Computed properties of Ge3N2O3 (Cmc21)

This crystal was built from Ti3N2O3 (Cmc21) by replacing Ti by Ge.

Structure relaxed by PBEsol in the program Quantum ESPRESSO. Also run on that structure: AM05 (VASP). Relaxed separately: the machine-learned potential MACE-MPA-0.

Computing times, on virtual CPUs of a shared server
Method | k-points | One run
PBEsol (Quantum ESPRESSO) | 9×9×3 | 3.1 min on 8 CPUs
AM05 (VASP) | 9×9×3 | not given
MACE-MPA-0 | n/a | under 1 s on 1 CPU
One run is the wall time to compute the 16-atom cell from scratch, at fixed geometry with those k-points, plus any analysis of its bands, orbitals and charges, which differs between methods.

A machine-learned potential finds that this structure, once disturbed, distorts and gains at least 20 meV per atom.

data_Ge3N2O3
_symmetry_space_group_name_H-M 'Cmc21'
_symmetry_Int_Tables_number 36
_cell_length_a 3.557
_cell_length_b 9.804
_cell_length_c 9.958
_cell_angle_alpha 90
_cell_angle_beta 90
_cell_angle_gamma 90
loop_
_atom_site_label
_atom_site_fract_x
_atom_site_fract_y
_atom_site_fract_z
N1 0 0.0545 0.1162
N2 0 0.2866 0.4209
O1 0 0.0353 0.387
O2 0 0.3224 0.0694
O3 0 0.2479 0.7318
Ge1 0 0.1261 0.5632
Ge2 0 0.1428 0.9536
Ge3 0 0.1721 0.2579

At 0 K, MACE-MPA-0 finds it unstable, with imaginary vibration in a supercell of 64 atoms (down to 66i cm⁻¹).

Property | Method and value
Band gap (eV) | PBEsol gives 1.38, AM05 gives 1.47
Formation energy (eV/atom) | PBEsol gives −0.893, MACE-MPA-0 gives −0.892
Volume per atom (Å³) | PBEsol gives 10.85, MACE-MPA-0 gives 11.30
Bulk modulus (GPa) | MACE-MPA-0 gives 145
Harmonic-mean electron mass (m_e) | AM05 gives 0.216

In PBEsol the gap is direct; the valence edge is mainly N p; the conduction edge is mainly Ge s and N s. Local-orbital WC in the program SIESTA disagrees on the band gap, giving 0.84 eV.